Monoclinic W2Mo2P5As3 from first principles

The starting structure is that of WP2 (Cmc2_1), with 1/2 of the W replaced by Mo and 3/8 of the P replaced by As in one ordered arrangement.

How was it computed?
VASP relaxed the cell in r2SCAN, with PBE PAW potentials (P, As, Mo_sv, W_sv), a 450 eV cutoff, Gaussian smearing of 0.1 eV. A copy was also relaxed with PBEsol (GPAW) and the machine-learned potential PET-OMAD-S.

Computing times, on virtual CPUs of a shared Intel Xeon server
Method | k-points | One run
r2SCAN (VASP) | 9×9×9 | not given
r2SCAN (GPAW) | 9×9×9 | 33 min on 8 CPUs
PBEsol (GPAW) | 9×9×9 | 9.9 min on 8 CPUs
SCAN (VASP) | 9×9×9 | not given
MS1 (VASP) | 9×9×9 | not given
PET-OMAD-S | n/a | under 1 s on 1 CPU
One run is the wall time to compute the 12-atom cell from scratch, at fixed geometry with those k-points, plus any analysis of its bands, orbitals and charges, which differs between methods.

The formation energy's elemental references include orthorhombic P. The density of states is a broadened average over interpolated bands, and can be 20% or more from the value at the Fermi level itself. The k-mesh alone can make changes of about 3% in the density of states, so its trend here is hardly resolved.

Where are the atoms?
The crystal is monoclinic (Cm). Its primitive cell in extended XYZ format, in Å:
12
Lattice="0 -3.215 0 -7.6564 1.6075 0.0115 -0.8577 1.6075 -7.619" pbc="T T T"
P -3.521 1.607 -5.802
P -2.715 0 -0.367
P -6.967 1.607 -1.903
P -4.164 -1.607 -2.836
P -6.019 0 -6.864
As -8.279 0 -6.623
As -1.911 -1.607 -3.028
As -6.996 1.607 -4.182
Mo -5.159 0 -1.181
Mo -5.005 0 -4.551
W -0.808 -1.607 -0.723
W -1.812 0 -5.036

What does the calculation predict?
Method | Formation energy (eV/atom) | Volume per atom (Å³) | Bulk modulus (GPa) | Density of states within 0.4 eV of E_F (states/eV per atom)
r2SCAN | −0.329 | 15.63 | n/a | 0.19
PBEsol | −0.392 | 15.30 | n/a | 0.22
PET-OMAD-S | −0.381 | 15.31 | 172 | n/a

It has no band gap in r2SCAN, and the states at the Fermi level are mainly W d and Mo d.

What is known of its stability?
At 0 K, PET-OMAD-S finds no imaginary vibration in a supercell of 48 atoms.